Relaxed structures: GeSi6C

One point defect at a time was put into GeSi6C: C vacancy; Si vacancy (site 4 of 6). The perfect cell has 32 atoms. Its lattice was held, and the atoms relaxed.

A neutral C vacancy in GeSi6C (Pmm2), 32-atom cell, relaxed in r2SCAN:
{"group": "Fmm2", "cell": {"a": 7.341, "b": 14.676, "c": 20.948}, "sites": [["C", "4a", 0, 0, 0.1301], ["C", "8c", 0, 0.2391, 0.1242], ["Ge", "8c", 0, 0.1209, 0.4422], ["Ge", "8c", 0, 0.1259, 0.9437], ["Si", "4a", 0, 0, 0.3684], ["Si", "4a", 0, 0, 0.8746], ["Si", "8b", 0.25, 0.25, 0.0765], ["Si", "8b", 0.25, 0.25, 0.3078], ["Si", "8c", 0, 0.1227, 0.1743], ["Si", "8c", 0, 0.1443, 0.6681], ["Si", "8c", 0, 0.2487, 0.3746], ["Si", "8d", 0.2275, 0, 0.0829], ["Si", "8d", 0.2422, 0, 0.8041], ["Si", "16e", 0.2436, 0.127, 0.7384], ["Si", "16e", 0.2481, 0.1219, 0.5127]]}

A neutral C vacancy in GeSi6C (Pmm2), 32-atom cell, relaxed in PBEsol:
{"group": "Fmm2", "cell": {"a": 7.32, "b": 14.63, "c": 20.9}, "sites": [["C", "4a", 0, 0, 0.1311], ["C", "8c", 0, 0.2397, 0.1232], ["Ge", "8c", 0, 0.1199, 0.4426], ["Ge", "8c", 0, 0.1251, 0.9445], ["Si", "4a", 0, 0, 0.3674], ["Si", "4a", 0, 0, 0.8741], ["Si", "8b", 0.25, 0.25, 0.0766], ["Si", "8b", 0.25, 0.25, 0.3077], ["Si", "8c", 0, 0.1238, 0.1738], ["Si", "8c", 0, 0.1403, 0.6642], ["Si", "8c", 0, 0.2484, 0.3752], ["Si", "8d", 0.2357, 0, 0.0875], ["Si", "8d", 0.2418, 0, 0.803], ["Si", "16e", 0.2412, 0.1274, 0.7375], ["Si", "16e", 0.2475, 0.1202, 0.5137]]}

A neutral Si vacancy (site 4 of 6) in GeSi6C (Pmm2), 32-atom cell, relaxed in r2SCAN:
{"group": "Fmm2", "cell": {"a": 7.341, "b": 14.676, "c": 20.948}, "sites": [["C", "16e", 0.2495, 0.1274, 0.5015], ["Ge", "8b", 0.25, 0.25, 0.3154], ["Ge", "8d", 0.2441, 0, 0.8198], ["Si", "4a", 0, 0, 0.3866], ["Si", "4a", 0, 0, 0.6129], ["Si", "4a", 0, 0, 0.8902], ["Si", "8b", 0.25, 0.25, 0.0491], ["Si", "8c", 0, 0.0924, 0.181], ["Si", "8c", 0, 0.1253, 0.4539], ["Si", "8c", 0, 0.1272, 0.9548], ["Si", "8c", 0, 0.1306, 0.6804], ["Si", "8c", 0, 0.2337, 0.1168], ["Si", "8c", 0, 0.2495, 0.885], ["Si", "8d", 0.2279, 0, 0.0447], ["Si", "16e", 0.2484, 0.122, 0.2472]]}

A neutral Si vacancy (site 4 of 6) in GeSi6C (Pmm2), 32-atom cell, relaxed in PBEsol:
{"group": "Fmm2", "cell": {"a": 7.32, "b": 14.63, "c": 20.9}, "sites": [["C", "16e", 0.2498, 0.1274, 0.5022], ["Ge", "8b", 0.25, 0.25, 0.3151], ["Ge", "8d", 0.2448, 0, 0.8198], ["Si", "4a", 0, 0, 0.3874], ["Si", "4a", 0, 0, 0.612], ["Si", "4a", 0, 0, 0.8908], ["Si", "8b", 0.25, 0.25, 0.0485], ["Si", "8c", 0, 0.0899, 0.1778], ["Si", "8c", 0, 0.125, 0.4555], ["Si", "8c", 0, 0.1272, 0.9561], ["Si", "8c", 0, 0.1305, 0.68], ["Si", "8c", 0, 0.2334, 0.1168], ["Si", "8c", 0, 0.2495, 0.8857], ["Si", "8d", 0.2235, 0, 0.0458], ["Si", "16e", 0.2456, 0.1219, 0.2462]]}
